Hexagonal La3MnGa3Ge2 from first principles

The starting structure is a calculated one from the Alexandria database (agm002289926).

Method
Structure relaxed by PBEsol in our DFT code. Also run on that structure: the hybrid HSE06 (our DFT code). Relaxed separately: the machine-learned potential MACE-MPA-0.

Computing times, on virtual CPUs of a shared AMD EPYC server
Method | k-points | One run
PBEsol (our DFT code) | 6×6×8 | 98 s on 1 CPU
TASK (VASP) | 6×6×8 | not given
HSE06 (our DFT code) | 6×6×8 | 66 s on 16 CPUs
MACE-MPA-0 | n/a | under 1 s on 1 CPU
PBEsol+DMFT (w2dynamics) | 8×6×6 | not given
One run is the wall time to compute the 9-atom cell from scratch, at fixed geometry with those k-points, plus any analysis of its bands, orbitals and charges, which differs between methods. DMFT's k-points and times are for primitive cells, which can have fewer atoms, and one run covers its bands and all the iterations of its loop.

The formation energy's elemental references include antiferromagnetic fcc Mn. HSE06 tends to make a metal's bands too wide and its moments too large, so a GGA is often nearer to measurement. The density of states is a broadened average over interpolated bands, and can be 20% or more from the value at the Fermi level itself. Bulk La3MnGa3Ge2 was computed with parallel spins. At its relaxed geometry under PBEsol, the lower of two antiparallel starts ends about 50 meV per magnetic atom lower, so the moment, gap and stability given are not the ground state's.

Structure
Hexagonal, P-62m (No. 189), with a = 7.189 Å, c = 4.330 Å
Mn 1a (0, 0, 0)
Ga 3g (0, 0.2268, 1/2)
Ge 2d (1/3, 2/3, 1/2)
La 3f (0, 0.5936, 0)

Properties
Property | Method and value
Formation energy (eV/atom) | PBEsol gives −0.604, MACE-MPA-0 gives −0.591
Spin moment per atom (μB) | PBEsol gives 0.30, HSE06 gives 0.42
Volume per atom (Å³) | PBEsol gives 21.53, MACE-MPA-0 gives 22.79
Bulk modulus (GPa) | PBEsol gives 73, MACE-MPA-0 gives 52
Density of states at E_F (states/eV per atom) | PBEsol gives 0.56, HSE06 gives 0.34

It has no band gap in PBEsol, and the states at the Fermi level are mainly Mn d and La d. It has none in HSE06 either. PBEsol in the program GPAW has no result, as it didn't converge within the allowed steps. r2SCAN in the program GPAW has no result, as it didn't converge within the allowed steps. Dynamical mean-field theory (PBEsol+DMFT in w2dynamics; U = 6 eV and J = 0.76 eV on Mn d; no 4f states) describes the paramagnet at 600 K. Such results depend on U and J. The paramagnet is a metal whose carriers scatter strongly off the large moments of Mn, so no mass enhancement is given. It has unscreened d moments of up to 2.9 μB.

Stability
At 0 K, PBEsol finds no imaginary vibration at the zone centre.